Computed properties of Ta3Mn2Ag (P4/mmm)

Ta3Mn2Ag was modelled from Hf3Mn2Ag (P4/mmm) by replacing Hf by Ta.

How was it computed?
Structure relaxed by PBEsol in our DFT code. Relaxed separately: the hybrid HSE06 (our DFT code), the machine-learned potential PET-OMat-S and r2SCAN (our DFT code).

Computing times, on virtual CPUs of a shared Intel Xeon server
Method | k-points | One run
PBEsol (our DFT code) | 13×13×4 | 59 s on 1 CPU
r2SCAN (our DFT code) | 13×13×4 | 41 s on 1 CPU
HSE06 (our DFT code) | 11×11×3 | 75 s on 4 CPUs
RPA@r2SCAN (VASP) | n/a | not given
PET-OMat-S | n/a | under 1 s on 1 CPU
PBEsol+DMFT (w2dynamics) | 14×14×4 | not given
One run is the wall time to compute the 6-atom cell from scratch, at fixed geometry with those k-points, plus any analysis of its bands, orbitals and charges, which differs between methods. The RPA's time for a cell covers about twenty starts of its program, on the primitive cell and several k-meshes, which count as one run. DMFT's k-points and times are for primitive cells, which can have fewer atoms, and one run covers its bands and all the iterations of its loop.

The properties listed below are for a state with no moment on Mn. The formation energy's elemental references include antiferromagnetic fcc Mn. HSE06 tends to make a metal's bands too wide and its moments too large, so a GGA is often nearer to measurement. The density of states is a broadened average over interpolated bands, and can be 20% or more from the value at the Fermi level itself.

What does the calculation predict?
Property | Method and value
Formation energy (eV/atom) | PBEsol gives −0.023, HSE06 gives 0.470, PET-OMat-S gives −0.026, r2SCAN gives 0.111
Volume per atom (Å³) | PBEsol gives 15.05, HSE06 gives 15.39, PET-OMat-S gives 15.62, r2SCAN gives 15.34
Bulk modulus (GPa) | PBEsol gives 211, PET-OMat-S gives 184, r2SCAN gives 204
Density of states at E_F (states/eV per atom) | PBEsol gives 0.68, HSE06 gives 0.62, r2SCAN gives 0.66
Shear modulus (GPa) | PBEsol gives 82, PET-OMat-S gives 68, r2SCAN gives 83
Debye temperature from elasticity (K) | PBEsol gives 328, PET-OMat-S gives 301, r2SCAN gives 330

It has no band gap in PBEsol, and the states at the Fermi level are mainly Ta d and Mn d. It has none in HSE06 either. Dynamical mean-field theory (PBEsol+DMFT in w2dynamics; U = 6 eV and J = 0.76 eV on Mn d) describes the paramagnet at 600 K. Such results depend on U and J. The paramagnet is a Fermi liquid. It has a mass enhancement of 1.1 and no large unscreened d moment.

What is known of its stability?
At 0 K, PBEsol finds no imaginary vibration at the zone centre. The RPA's numerical error is about 5 meV per atom in a crystal with a clear gap and 15 in one without, or at times three times that, so it doesn't resolve smaller differences. Its formation energies count from magnetic elements whose own energies can be 0.1 to 0.2 eV per atom off. In RPA@r2SCAN (VASP), at the PBEsol geometry and so with some strain energy, this crystal's formation energy from the elements is 0.029 eV/atom.

Where are the atoms?
The crystal is tetragonal, P4/mmm (No. 123), with a = 2.971 Å, c = 10.226 Å. Its sites are Mn 2h (1/2, 1/2, 0.1488); Ag 1d (1/2, 1/2, 1/2); Ta 1a (0, 0, 0), 2g (0, 0, 0.2989).